Relaxed structures: AgZn

Shear strain was applied to AgZn between [001] and [110]. The strain is the decrease of the right angle between them, in hundredths of a radian. Only the atoms relaxed in the strained cells.

AgZn (Pm-3m), unstable to distortion according to a learned potential, relaxed in r2SCAN (VASP):
{"group": "Pm-3m", "cell": {"a": 3.142}, "sites": [["Ag", "1a", 0, 0, 0], ["Zn", "1b", 0.5, 0.5, 0.5]]}

AgZn (Pm-3m), unstable to distortion according to a learned potential, relaxed in r2SCAN+D3(BJ) (GPAW):
{"group": "Pm-3m", "cell": {"a": 3.121}, "sites": [["Ag", "1a", 0, 0, 0], ["Zn", "1b", 0.5, 0.5, 0.5]]}

AgZn (Pm-3m), +0.75% shear strain between [001] and [110], relaxed in r2SCAN (VASP):
{"group": "C2/m", "cell": {"a": 4.444, "b": 4.444, "c": 3.142, "beta": 90.43}, "sites": [["Ag", "2a", 0, 0, 0], ["Zn", "2d", 0, 0.5, 0.5]]}

AgZn (Pm-3m), +0.75% shear strain between [001] and [110], relaxed in PBEsol (Quantum ESPRESSO):
{"group": "C2/m", "cell": {"a": 4.403, "b": 4.403, "c": 3.113, "beta": 90.43}, "sites": [["Ag", "2a", 0, 0, 0], ["Zn", "2d", 0, 0.5, 0.5]]}

AgZn (Pm-3m), +1.5% shear strain between [001] and [110], relaxed in r2SCAN (VASP):
{"group": "C2/m", "cell": {"a": 4.444, "b": 4.444, "c": 3.142, "beta": 90.86}, "sites": [["Ag", "2a", 0, 0, 0], ["Zn", "2d", 0, 0.5, 0.5]]}

AgZn (Pm-3m), +1.5% shear strain between [001] and [110], relaxed in PBEsol (Quantum ESPRESSO):
{"group": "C2/m", "cell": {"a": 4.403, "b": 4.403, "c": 3.113, "beta": 90.86}, "sites": [["Ag", "2a", 0, 0, 0], ["Zn", "2d", 0, 0.5, 0.5]]}

AgZn (Pm-3m), +2.25% shear strain between [001] and [110], relaxed in r2SCAN (VASP):
{"group": "C2/m", "cell": {"a": 4.444, "b": 4.444, "c": 3.142, "beta": 91.29}, "sites": [["Ag", "2a", 0, 0, 0], ["Zn", "2d", 0, 0.5, 0.5]]}

AgZn (Pm-3m), +2.25% shear strain between [001] and [110], relaxed in PBEsol (Quantum ESPRESSO):
{"group": "C2/m", "cell": {"a": 4.403, "b": 4.403, "c": 3.113, "beta": 91.29}, "sites": [["Ag", "2a", 0, 0, 0], ["Zn", "2d", 0, 0.5, 0.5]]}

AgZn (Pm-3m), +2.25% shear strain between [001] and [110], relaxed in r2SCAN+D3(BJ) (GPAW):
{"group": "C2/m", "cell": {"a": 4.414, "b": 4.414, "c": 3.121, "beta": 91.29}, "sites": [["Ag", "2a", 0, 0, 0], ["Zn", "2d", 0, 0.5, 0.5]]}
